Relaxed structures: V3CoNi2Si3

In V3CoNi2Si3, one Si atom in 12 (site 2 of 3) was replaced by Ga or As. All runs used one cell of 36 atoms, in which the atoms and the lattice relaxed.

V3CoNi2Si3 (P3m1), relaxed in HSE06:
{"group": "P3m1", "cell": {"a": 3.694, "c": 10.069}, "sites": [["Co", "1c", "2/3", "1/3", 0.3344], ["Ni", "1a", 0, 0, 0.0246], ["Ni", "1b", "1/3", "2/3", 0.6461], ["Si", "1a", 0, 0, 0.2575], ["Si", "1b", "1/3", "2/3", 0.419], ["Si", "1c", "2/3", "1/3", 0.5678], ["V", "1a", 0, 0, 0.7487], ["V", "1b", "1/3", "2/3", 0.903], ["V", "1c", "2/3", "1/3", 0.0989]]}

Ga substituting for Si (site 2 of 3) in V3CoNi2Si3 (P3m1), 1 in 12, spin-polarized, relaxed in r2SCAN (doubtful):
{"group": "P3m1", "cell": {"a": 7.534, "c": 9.959}, "sites": [["Co", "1a", 0, 0, 0.6697], ["Co", "3d", 0.5008, 0.0016, 0.6648], ["Ga", "1a", 0, 0, 0.4266], ["Ni", "1b", "1/3", "2/3", 0.3519], ["Ni", "1c", "2/3", "1/3", 0.0057], ["Ni", "3d", 0.176, 0.3521, 0.9785], ["Ni", "3d", 0.3439, 0.1719, 0.3437], ["Si", "1b", "1/3", "2/3", 0.5857], ["Si", "1c", "2/3", "1/3", 0.7424], ["Si", "3d", 0.1683, 0.3367, 0.7437], ["Si", "3d", 0.3342, 0.1671, 0.5824], ["Si", "3d", 0.5002, 0.0004, 0.4295], ["V", "1a", 0, 0, 0.8998], ["V", "1b", "1/3", "2/3", 0.0925], ["V", "1c", "2/3", "1/3", 0.2478], ["V", "3d", 0.1679, 0.3358, 0.2545], ["V", "3d", 0.2927, 0.1464, 0.0927], ["V", "3d", 0.5055, 0.011, 0.9028]]}

Ga substituting for Si (site 2 of 3) in V3CoNi2Si3 (P3m1), 1 in 12, spin-polarized, relaxed in PBEsol:
{"group": "P3m1", "cell": {"a": 7.491, "c": 9.894}, "sites": [["Co", "1a", 0, 0, 0.6662], ["Co", "3d", 0.5008, 0.0016, 0.6654], ["Ga", "1a", 0, 0, 0.4222], ["Ni", "1b", "1/3", "2/3", 0.3476], ["Ni", "1c", "2/3", "1/3", 0.0065], ["Ni", "3d", 0.1799, 0.3599, 0.9807], ["Ni", "3d", 0.3447, 0.1723, 0.3413], ["Si", "1b", "1/3", "2/3", 0.5839], ["Si", "1c", "2/3", "1/3", 0.744], ["Si", "3d", 0.1681, 0.3362, 0.7469], ["Si", "3d", 0.3337, 0.1669, 0.5804], ["Si", "3d", 0.5008, 0.0016, 0.4281], ["V", "1a", 0, 0, 0.902], ["V", "1b", "1/3", "2/3", 0.0942], ["V", "1c", "2/3", "1/3", 0.2418], ["V", "3d", 0.1673, 0.3345, 0.253], ["V", "3d", 0.2685, 0.1342, 0.0958], ["V", "3d", 0.5074, 0.0148, 0.9055]]}

As substituting for Si (site 2 of 3) in V3CoNi2Si3 (P3m1), 1 in 12, spin-polarized, relaxed in r2SCAN (doubtful):
{"group": "P3m1", "cell": {"a": 7.571, "c": 9.878}, "sites": [["As", "1a", 0, 0, 0.4221], ["Co", "1a", 0, 0, 0.6628], ["Co", "3d", 0.5001, 0.0003, 0.6655], ["Ni", "1b", "1/3", "2/3", 0.3512], ["Ni", "1c", "2/3", "1/3", 0.9916], ["Ni", "3d", 0.1736, 0.3471, 0.9824], ["Ni", "3d", 0.3373, 0.1687, 0.3466], ["Si", "1b", "1/3", "2/3", 0.5874], ["Si", "1c", "2/3", "1/3", 0.7447], ["Si", "3d", 0.1676, 0.3352, 0.7435], ["Si", "3d", 0.3403, 0.1701, 0.5893], ["Si", "3d", 0.5004, 0.0009, 0.4277], ["V", "1a", 0, 0, 0.8985], ["V", "1b", "1/3", "2/3", 0.0921], ["V", "1c", "2/3", "1/3", 0.2504], ["V", "3d", 0.1696, 0.3392, 0.252], ["V", "3d", 0.3115, 0.1557, 0.0902], ["V", "3d", 0.5028, 0.0056, 0.9026]]}

As substituting for Si (site 2 of 3) in V3CoNi2Si3 (P3m1), 1 in 12, spin-polarized, relaxed in PBEsol:
{"group": "P3m1", "cell": {"a": 7.49, "c": 9.883}, "sites": [["As", "1a", 0, 0, 0.4195], ["Co", "1a", 0, 0, 0.6604], ["Co", "3d", 0.001, 0.5005, 0.6663], ["Ni", "1b", "1/3", "2/3", 0.3532], ["Ni", "1c", "2/3", "1/3", 0.9763], ["Ni", "3d", 0.1612, 0.3225, 0.9828], ["Ni", "3d", 0.3368, 0.1684, 0.3478], ["Si", "1b", "1/3", "2/3", 0.5861], ["Si", "1c", "2/3", "1/3", 0.7458], ["Si", "3d", 0.1661, 0.3322, 0.7441], ["Si", "3d", 0.3403, 0.1702, 0.5872], ["Si", "3d", 0.5002, 0.0004, 0.4277], ["V", "1a", 0, 0, 0.8997], ["V", "1b", "1/3", "2/3", 0.0935], ["V", "1c", "2/3", "1/3", 0.2546], ["V", "3d", 0.0061, 0.5031, 0.9056], ["V", "3d", 0.1713, 0.3426, 0.2491], ["V", "3d", 0.3457, 0.1728, 0.093]]}
